Relaxed structures: Sn2PtSe5S

In Sn2PtSe5S, every Pt atom was replaced by Ti, V, Nb or Hf. Each began in the structure of Sn2PtSe5S, and the atoms and the lattice relaxed within its symmetry.

Sn2PtSe5S (Cm), relaxed in r2SCAN+D3(BJ) (VASP):
{"group": "Cm", "cell": {"a": 13.699, "b": 3.76, "c": 8.716, "beta": 103.78}, "sites": [["Pt", "2a", 0.4986, 0.5, 0.4973], ["S", "2a", 0.0218, 0.5, 0.331], ["Se", "2a", 0.1379, 0, 0.0419], ["Se", "2a", 0.1841, 0, 0.6214], ["Se", "2a", 0.3136, 0.5, 0.3736], ["Se", "2a", 0.3676, 0.5, 0.9594], ["Se", "2a", 0.4713, 0, 0.6739], ["Sn", "2a", 0.1667, 0.5, 0.8336], ["Sn", "2a", 0.3385, 0, 0.168]]}

Sn2TiSe5S (Cm), relaxed in r2SCAN+D3(BJ) (VASP):
{"group": "Cm", "cell": {"a": 14.011, "b": 3.713, "c": 8.809, "beta": 104.68}, "sites": [["S", "2a", 0.0236, 0.5, 0.3206], ["Se", "2a", 0.1357, 0, 0.0352], ["Se", "2a", 0.1917, 0, 0.6262], ["Se", "2a", 0.3133, 0.5, 0.3768], ["Se", "2a", 0.3634, 0.5, 0.9693], ["Se", "2a", 0.4712, 0, 0.6813], ["Sn", "2a", 0.1623, 0.5, 0.8305], ["Sn", "2a", 0.3331, 0, 0.1701], ["Ti", "2a", 0.0057, 0, 0.4899]]}

Sn2TiSe5S (Cm), relaxed in rev-vdW-DF2 (VASP):
{"group": "Cm", "cell": {"a": 13.616, "b": 3.726, "c": 8.807, "beta": 101.89}, "sites": [["S", "2a", 0.0285, 0.5, 0.3203], ["Se", "2a", 0.1308, 0, 0.0426], ["Se", "2a", 0.1928, 0, 0.6211], ["Se", "2a", 0.3118, 0.5, 0.3842], ["Se", "2a", 0.3685, 0.5, 0.9632], ["Se", "2a", 0.4673, 0, 0.6805], ["Sn", "2a", 0.1614, 0.5, 0.8335], ["Sn", "2a", 0.3335, 0, 0.1685], ["Ti", "2a", 0.0053, 0, 0.4862]]}

Sn2VSe5S (Cm), spin-polarized, relaxed in r2SCAN+D3(BJ) (VASP):
{"group": "Cm", "cell": {"a": 13.773, "b": 3.678, "c": 8.832, "beta": 104.13}, "sites": [["S", "2a", 0.0254, 0.5, 0.3178], ["Se", "2a", 0.1329, 0, 0.0419], ["Se", "2a", 0.1883, 0, 0.6272], ["Se", "2a", 0.3168, 0.5, 0.3813], ["Se", "2a", 0.3621, 0.5, 0.9665], ["Se", "2a", 0.4706, 0, 0.672], ["Sn", "2a", 0.1592, 0.5, 0.8367], ["Sn", "2a", 0.3339, 0, 0.1723], ["V", "2a", 0.0108, 0, 0.4842]]}

Sn2VSe5S (Cm), spin-polarized, relaxed in rev-vdW-DF2 (VASP):
{"group": "Cm", "cell": {"a": 13.462, "b": 3.671, "c": 8.979, "beta": 102.6}, "sites": [["S", "2a", 0.0319, 0.5, 0.3195], ["Se", "2a", 0.1266, 0, 0.0527], ["Se", "2a", 0.1861, 0, 0.6232], ["Se", "2a", 0.3227, 0.5, 0.3909], ["Se", "2a", 0.363, 0.5, 0.9605], ["Se", "2a", 0.4659, 0, 0.66], ["Sn", "2a", 0.1528, 0.5, 0.845], ["Sn", "2a", 0.3339, 0, 0.1698], ["V", "2a", 0.0172, 0, 0.4783]]}

Sn2NbSe5S (Cm), relaxed in r2SCAN+D3(BJ) (VASP):
{"group": "Cm", "cell": {"a": 13.873, "b": 3.695, "c": 9.076, "beta": 103.62}, "sites": [["Nb", "2a", 0.0155, 0, 0.4831], ["S", "2a", 0.0263, 0.5, 0.3102], ["Se", "2a", 0.1313, 0, 0.0426], ["Se", "2a", 0.1908, 0, 0.6325], ["Se", "2a", 0.3182, 0.5, 0.3795], ["Se", "2a", 0.3605, 0.5, 0.9703], ["Se", "2a", 0.4703, 0, 0.6716], ["Sn", "2a", 0.1581, 0.5, 0.8425], ["Sn", "2a", 0.329, 0, 0.1676]]}

Sn2NbSe5S (Cm), relaxed in rev-vdW-DF2 (VASP):
{"group": "Cm", "cell": {"a": 13.734, "b": 3.713, "c": 9.116, "beta": 102.65}, "sites": [["Nb", "2a", 0.018, 0, 0.4798], ["S", "2a", 0.031, 0.5, 0.3108], ["Se", "2a", 0.127, 0, 0.0473], ["Se", "2a", 0.1925, 0, 0.6304], ["Se", "2a", 0.3193, 0.5, 0.3853], ["Se", "2a", 0.3619, 0.5, 0.9676], ["Se", "2a", 0.4675, 0, 0.6674], ["Sn", "2a", 0.1554, 0.5, 0.8441], ["Sn", "2a", 0.3276, 0, 0.1675]]}

Sn2HfSe5S (Cm), relaxed in r2SCAN+D3(BJ) (VASP):
{"group": "Cm", "cell": {"a": 14.181, "b": 3.765, "c": 8.938, "beta": 104.79}, "sites": [["Hf", "2a", 0.0051, 0, 0.4916], ["S", "2a", 0.0221, 0.5, 0.3124], ["Se", "2a", 0.1366, 0, 0.03], ["Se", "2a", 0.1968, 0, 0.6328], ["Se", "2a", 0.3084, 0.5, 0.3702], ["Se", "2a", 0.3626, 0.5, 0.9736], ["Se", "2a", 0.4727, 0, 0.6896], ["Sn", "2a", 0.1651, 0.5, 0.831], ["Sn", "2a", 0.3306, 0, 0.1687]]}

Sn2HfSe5S (Cm), relaxed in rev-vdW-DF2 (VASP):
{"group": "Cm", "cell": {"a": 14.078, "b": 3.786, "c": 8.882, "beta": 103.4}, "sites": [["Hf", "2a", 0.0069, 0, 0.4897], ["S", "2a", 0.0254, 0.5, 0.3112], ["Se", "2a", 0.1328, 0, 0.0336], ["Se", "2a", 0.1991, 0, 0.6284], ["Se", "2a", 0.3082, 0.5, 0.3768], ["Se", "2a", 0.3647, 0.5, 0.9711], ["Se", "2a", 0.4703, 0, 0.69], ["Sn", "2a", 0.164, 0.5, 0.8305], ["Sn", "2a", 0.3285, 0, 0.1687]]}

Sn2HfSe5S (Cm), held on the lattice of Sn2PtSe5S, relaxed in r2SCAN+D3(BJ) (VASP):
{"group": "Cm", "cell": {"a": 13.699, "b": 3.76, "c": 8.718, "beta": 103.79}, "sites": [["Hf", "2a", 0.0046, 0, 0.4916], ["S", "2a", 0.0259, 0.5, 0.3096], ["Se", "2a", 0.1333, 0, 0.0334], ["Se", "2a", 0.2002, 0, 0.6302], ["Se", "2a", 0.3041, 0.5, 0.3723], ["Se", "2a", 0.3664, 0.5, 0.9704], ["Se", "2a", 0.4687, 0, 0.692], ["Sn", "2a", 0.165, 0.5, 0.8316], ["Sn", "2a", 0.3318, 0, 0.169]]}

Sn2HfSe5S (Cm), held on the lattice of Sn2PtSe5S, relaxed in rev-vdW-DF2 (VASP):
{"group": "Cm", "cell": {"a": 13.369, "b": 3.805, "c": 8.648, "beta": 101.34}, "sites": [["Hf", "2a", 0.005, 0, 0.4896], ["S", "2a", 0.0305, 0.5, 0.3095], ["Se", "2a", 0.1284, 0, 0.0377], ["Se", "2a", 0.203, 0, 0.6247], ["Se", "2a", 0.3015, 0.5, 0.3784], ["Se", "2a", 0.3711, 0.5, 0.9667], ["Se", "2a", 0.4648, 0, 0.6929], ["Sn", "2a", 0.1646, 0.5, 0.832], ["Sn", "2a", 0.331, 0, 0.1686]]}
